Tl4In3GaC6 (Pm)

This crystal was modelled from Al4C3 (R-3m) by replacing 62.5% of the Al by Ga in an ordered pattern, then replacing Al by In, then replacing 80% of the Ga by Tl in an ordered pattern.

We optimised the atoms and lattice with plane-wave r2SCAN in VASP, keeping the symmetry. For comparison we relaxed it with PBEsol (VASP) and the machine-learned potential PET-MAD-S 1.6.

Computing times, on virtual CPUs of a shared Intel Xeon server
Method | k-points | One run
r2SCAN (VASP) | 10×6×4 | not given
r2SCAN (GPAW) | 10×6×4 | 11 min on 8 CPUs
PBEsol (VASP) | 10×6×4 | not given
OFR2 (VASP) | 10×6×4 | not given
PET-MAD-S 1.6 | n/a | 1.2 s on 1 CPU
One run is the wall time to compute the 14-atom cell from scratch, at fixed geometry with those k-points, plus any analysis of its bands, orbitals and charges, which differs between methods.

A machine-learned potential finds that this structure, once disturbed, distorts and gains at least 76 meV per atom. The formation energy's elemental references include diamond-cubic C. The density of states is a broadened average over interpolated bands, and can be 20% or more from the value at the Fermi level itself.

The crystal is monoclinic (Pm). Its primitive cell in fractional coordinates:
a, b, c = 3.728, 6.646, 10.366 Å; α, β, γ = 104.2°, 90°, 90°
C 0 0.0023 0.0366
C 0.5 0.461 0.036
C 0 0.7792 0.35
C 0.5 0.2627 0.3176
C 0 0.2221 0.6546
C 0.5 0.725 0.6544
In 0 0.8757 0.6065
In 0.5 0.3842 0.6272
In 0 0.6996 0.1167
Tl 0 0.116 0.3608
Tl 0.5 0.6022 0.3608
Tl 0 0.3187 0.8837
Tl 0.5 0.8478 0.879
Ga 0.5 0.2035 0.116

Method | Formation energy (eV/atom) | Volume per atom (Å³) | Bulk modulus (GPa) | Density of states within 0.4 eV of E_F (states/eV per atom)
r2SCAN | 1.174 | 17.78 | n/a | 0.12
PBEsol | 1.251 | 17.36 | n/a | 0.15
PET-MAD-S 1.6 | 1.176 | 17.78 | 82 | n/a

It has no band gap in r2SCAN.

At 0 K, PET-MAD-S 1.6 finds no imaginary vibration in a supercell of 56 atoms. In r2SCAN it is unstable against its elements.